Cubic Eu5Ru3Al2 from first principles

The starting structure is that of La5Ru3Al2 (I213), with La replaced by Eu.

VASP relaxed the atoms and the lattice in PBE+U, with PBE PAW potentials (Al, Ru_pv, Eu), a 520 eV cutoff, Gaussian smearing of 0.1 eV, U = 6 eV on Eu f and 4×4×4 k-points along the computed cell's own vectors. The spins are collinear and spin–orbit coupling is left out, so no moment has an orbital part. An atom's moment is the part within a sphere round it, so the atoms' moments needn't add up to the cell's. In a test, a search of spin orders like the one below ended with antiparallel spins for three in four known antiferromagnets, and with parallel ones for seven in eight ferromagnets.

Computing times, on virtual CPUs of a shared Intel Xeon server
Method | k-points | Work | Runs | Total CPU time
PBE+U (VASP) | 4×4×4 | 1 cell of 20 atoms, relaxed | 5 | 84 h
A total includes any relaxation, mostly from another method's geometry, and further runs for band edges, spin states, other properties or references, whose cells and meshes can differ.

The PBE+U formation energy is against the pure elements, each relaxed by the same method, and has no fitted corrections. In a test on known compounds, such values lay typically 0.05 eV per atom from measured enthalpies, and over 0.18 in one case of ten. It doesn't show whether the crystal is stable against other compounds.

Property | Method and value
Net spin moment of the 20-atom cell | PBE+U gives 69.93 μB
Formation energy | PBE+U gives −0.009 eV/atom
Volume | PBE+U gives 25.48 Å³ per atom

In PBE+U the state given has antiparallel spins that don't cancel, and no gap or one of under 0.1 eV. Its spins started with sizes of 7 μB on Eu. The crystal was first relaxed from a start with parallel spins, and two other patterns of signs were then tried at that geometry. The first state is the one given. The nearest other had antiparallel spins that don't cancel, with a net moment of 56.07 μB for this cell, and lay 5 meV per atom of Eu above it. So small a difference leaves the true order open. The relaxation kept the symmetry of the atoms and their starting spins. Any distortions of under 0.02 Å were then averaged out.

The crystal is cubic (I213). Its 20-atom cell in extended XYZ format, in Å:
20
Lattice="-5.0321 5.0321 5.0321 5.0321 -5.0321 5.0321 5.0321 5.0321 -5.0321" pbc="T T T"
Al 2.058 7.09 -2.058
Al 2.974 2.974 2.974
Al -2.058 2.058 7.09
Al 7.09 -2.058 2.058
Ru 3.517 5.032 -2.516
Ru 1.515 5.032 2.516
Ru -2.516 3.517 5.032
Ru 5.032 -2.516 3.517
Ru 2.516 1.515 5.032
Ru 5.032 2.516 1.515
Eu 4.405 0 2.516
Eu 0.627 0 7.548
Eu 2.516 4.405 0
Eu 0 2.516 4.405
Eu 7.548 0.627 0
Eu 0 7.548 0.627
Eu 1.031 1.031 1.031
Eu -1.031 4.001 1.031
Eu 1.031 -1.031 4.001
Eu 4.001 1.031 -1.031

Spin moments in μB, in the same order of atoms:
PBE+U: 0.00 0.00 0.00 0.00 −0.36 −0.36 −0.36 −0.36 −0.36 −0.36 6.71 6.71 6.71 6.71 6.71 6.71 6.78 6.78 6.78 6.78